Relaxed structures: CoSi2

In CoSi2, one Co atom in 8 was replaced by Al, Ni or Zn. All runs used one cell of 24 atoms, in which the atoms and the lattice relaxed.

Al substituting for Co in CoSi2 (Fm-3m), 1 in 8, relaxed in r2SCAN (VASP):
{"group": "Fm-3m", "cell": {"a": 10.755}, "sites": [["Al", "4a", 0, 0, 0], ["Co", "4b", 0, 0, 0.5], ["Co", "24d", 0, 0.25, 0.25], ["Si", "32f", 0.1231, 0.1231, 0.3769], ["Si", "32f", 0.134, 0.134, 0.134]]}

Al substituting for Co in CoSi2 (Fm-3m), 1 in 8, relaxed in PBEsol (VASP):
{"group": "Fm-3m", "cell": {"a": 10.76}, "sites": [["Al", "4a", 0, 0, 0], ["Co", "4b", 0, 0, 0.5], ["Co", "24d", 0, 0.25, 0.25], ["Si", "32f", 0.1231, 0.1231, 0.3769], ["Si", "32f", 0.134, 0.134, 0.134]]}

Ni substituting for Co in CoSi2 (Fm-3m), 1 in 8, relaxed in r2SCAN (VASP):
{"group": "Fm-3m", "cell": {"a": 10.636}, "sites": [["Co", "4b", 0, 0, 0.5], ["Co", "24d", 0, 0.25, 0.25], ["Ni", "4a", 0, 0, 0], ["Si", "32f", 0.1248, 0.1248, 0.3752], ["Si", "32f", 0.1263, 0.1263, 0.1263]]}

Zn substituting for Co in CoSi2 (Fm-3m), 1 in 8, relaxed in r2SCAN (VASP):
{"group": "Fm-3m", "cell": {"a": 10.71}, "sites": [["Co", "4b", 0, 0, 0.5], ["Co", "24d", 0, 0.25, 0.25], ["Si", "32f", 0.1237, 0.1237, 0.3763], ["Si", "32f", 0.1319, 0.1319, 0.1319], ["Zn", "4a", 0, 0, 0]]}

Zn substituting for Co in CoSi2 (Fm-3m), 1 in 8, relaxed in PBEsol (VASP):
{"group": "Fm-3m", "cell": {"a": 10.711}, "sites": [["Co", "4b", 0, 0, 0.5], ["Co", "24d", 0, 0.25, 0.25], ["Si", "32f", 0.1236, 0.1236, 0.3764], ["Si", "32f", 0.1318, 0.1318, 0.1318], ["Zn", "4a", 0, 0, 0]]}
